Relaxed structures: MnO

One point defect at a time was put into MnO: O vacancy; Mn vacancy; Li interstitial. The perfect cell has 28 atoms. Its lattice was held, and the atoms relaxed.

A neutral O vacancy in MnO (R-3m), 28-atom cell, spin-polarized, relaxed in PBEsol (Quantum ESPRESSO):
{"group": "R3", "cell": {"a": 8.325, "c": 14.567}, "sites": [["Mn", "3a", 0, 0, 0.427], ["Mn", "3a", 0, 0, 0.9301], ["Mn", "9b", 0.0454, 0.8195, 0.0997], ["Mn", "9b", 0.0522, 0.8112, 0.5961], ["Mn", "9b", 0.1447, 0.4256, 0.4276], ["Mn", "9b", 0.1524, 0.4403, 0.9242], ["O", "3a", 0, 0, 0.6786], ["O", "9b", 0.0463, 0.8082, 0.3451], ["O", "9b", 0.0537, 0.8094, 0.845], ["O", "9b", 0.1414, 0.4285, 0.6787], ["O", "9b", 0.1427, 0.4224, 0.1787]]}

A neutral Mn vacancy in MnO (R-3m), 28-atom cell, spin-polarized, relaxed in PBEsol (Quantum ESPRESSO):
{"group": "R-3", "cell": {"a": 8.325, "c": 14.567}, "sites": [["Mn", "3b", 0, 0, 0.5], ["Mn", "18f", 0.0521, 0.8158, 0.1599], ["Mn", "18f", 0.0551, 0.8056, 0.6725], ["O", "6c", 0, 0, 0.2387], ["O", "18f", 0.032, 0.8005, 0.4139], ["O", "18f", 0.0394, 0.7788, 0.9069]]}

A neutral Li interstitial in MnO (R-3m), 28-atom cell, spin-polarized, relaxed in PBEsol (Quantum ESPRESSO):
{"group": "R3", "cell": {"a": 8.325, "c": 14.567}, "sites": [["Li", "3a", 0, 0, 0.4136], ["Mn", "3a", 0, 0, 0.2531], ["Mn", "3a", 0, 0, 0.7806], ["Mn", "9b", 0.037, 0.59, 0.1364], ["Mn", "9b", 0.0631, 0.8113, 0.9621], ["Mn", "9b", 0.1219, 0.43, 0.7759], ["Mn", "9b", 0.1428, 0.4301, 0.2835], ["O", "3a", 0, 0, 0.0383], ["O", "3a", 0, 0, 0.5389], ["O", "9b", 0.0515, 0.8046, 0.6984], ["O", "9b", 0.0553, 0.8094, 0.1998], ["O", "9b", 0.1226, 0.4419, 0.5377], ["O", "9b", 0.1373, 0.4482, 0.035]]}
